Computed properties of HfTiMnNi (P4mm)

HfTiMnNi was modelled from HfTiMnRh (P4mm) by replacing Rh by Ni.

Structure relaxed by r2SCAN in our DFT code. Also run on that structure: RPA@r2SCAN (VASP). Relaxed separately: the hybrid HSE06 (our DFT code) and PBEsol (our DFT code).

Computing times, on virtual CPUs of a shared AMD EPYC server
Method | k-points | One run
r2SCAN (our DFT code) | 12×12×6 | 62 s on 1 CPU
PBEsol (our DFT code) | 12×12×6 | 35 s on 1 CPU
r2SCAN+rVV10 (VASP) | 12×12×6 | not given
MS-PBEl (VASP) | 12×12×6 | not given
HSE06 (our DFT code) | 10×10×5 | 44 s on 4 CPUs
RPA@r2SCAN (VASP) | n/a | not given
One run is the wall time to compute the 4-atom cell from scratch, at fixed geometry with those k-points, plus any analysis of its bands, orbitals and charges, which differs between methods. The RPA's time for a cell covers about twenty starts of its program, on the primitive cell and several k-meshes, which count as one run.

The properties listed below are for a state with no moment on Mn or Ni. The formation energy's elemental references include antiferromagnetic fcc Mn. The RPA's numerical error is about 5 meV per atom in a crystal with a clear gap and 15 in one without, or at times three times that, so it doesn't resolve smaller differences. Its formation energies count from magnetic elements whose own energies can be 0.1 to 0.2 eV per atom off. HSE06 tends to make a metal's bands too wide and its moments too large, so a GGA is often nearer to measurement. The density of states is a broadened average over interpolated bands, and can be 20% or more from the value at the Fermi level itself.

The crystal is tetragonal (P4mm). Its primitive cell in JSON:
{"lattice_angstrom": [[3.0852, 0.0, 0.0], [0.0, 3.0852, 0.0], [0.0, 0.0, 6.0486]], "species": ["Ti", "Mn", "Ni", "Hf"], "fractional": [[0.0, 0.0, 0.4793], [0.5, 0.5, 0.2542], [0.5, 0.5, 0.7261], [0.0, 0.0, 0.9931]]}

Property | Method and value
Formation energy (eV/atom) | r2SCAN gives −0.257, HSE06 gives 0.021, PBEsol gives −0.351, RPA@r2SCAN gives −0.302
Volume per atom (Å³) | r2SCAN gives 14.39, HSE06 gives 14.45, PBEsol gives 14.08
Bulk modulus (GPa) | HSE06 gives 172, PBEsol gives 178
Density of states at E_F (states/eV per atom) | r2SCAN gives 0.65, HSE06 gives 0.45, PBEsol gives 0.75
Shear modulus (GPa) | HSE06 gives 78, PBEsol gives 59
Debye temperature from elasticity (K) | HSE06 gives 385, PBEsol gives 336

It has no band gap in r2SCAN. It has none in HSE06 either.

At 0 K, r2SCAN finds no imaginary vibration at the zone centre.